Relaxed structures: LaCoO3

Biaxial strain was applied to LaCoO3 in the (010) plane. Positive strain is tensile. The atoms and the rest of the lattice relaxed, so that the only stress is the imposed one.

LaCoO3 (Imma), spin-polarized, relaxed in PBEsol (GPAW):
{"group": "Imma", "cell": {"a": 5.337, "b": 7.568, "c": 5.436}, "sites": [["Co", "4a", 0, 0, 0], ["La", "4e", 0, 0.25, 0.4965], ["O", "4e", 0, 0.25, 0.9367], ["O", "8g", 0.25, 0.0347, 0.25]]}

LaCoO3 (Imma), -1.5% biaxial strain in the (010) plane, spin-polarized, relaxed in PBEsol (GPAW):
{"group": "Imma", "cell": {"a": 5.257, "b": 7.7, "c": 5.354}, "sites": [["Co", "4a", 0, 0, 0], ["La", "4e", 0, 0.25, 0.4957], ["O", "4e", 0, 0.25, 0.941], ["O", "8g", 0.25, 0.0342, 0.25]]}

LaCoO3 (Imma), -3% biaxial strain in the (010) plane, spin-polarized, relaxed in PBEsol (GPAW):
{"group": "Imma", "cell": {"a": 5.177, "b": 7.832, "c": 5.272}, "sites": [["Co", "4a", 0, 0, 0], ["La", "4e", 0, 0.25, 0.4939], ["O", "4e", 0, 0.25, 0.9448], ["O", "8g", 0.25, 0.0357, 0.25]]}

LaCoO3 (Imma), -4.5% biaxial strain in the (010) plane, spin-polarized, relaxed in PBEsol (GPAW):
{"group": "Imma", "cell": {"a": 5.097, "b": 7.994, "c": 5.191}, "sites": [["Co", "4a", 0, 0, 0], ["La", "4e", 0, 0.25, 0.4917], ["O", "4e", 0, 0.25, 0.9478], ["O", "8g", 0.25, 0.0383, 0.25]]}

LaCoO3 (Imma), -4.5% biaxial strain in the (010) plane, other dimensions held, spin-polarized, relaxed in PBEsol (GPAW):
{"group": "Imma", "cell": {"a": 5.097, "b": 7.568, "c": 5.191}, "sites": [["Co", "4a", 0, 0, 0], ["La", "4e", 0, 0.25, 0.4959], ["O", "4e", 0, 0.25, 0.9486], ["O", "8g", 0.25, 0.0331, 0.25]]}
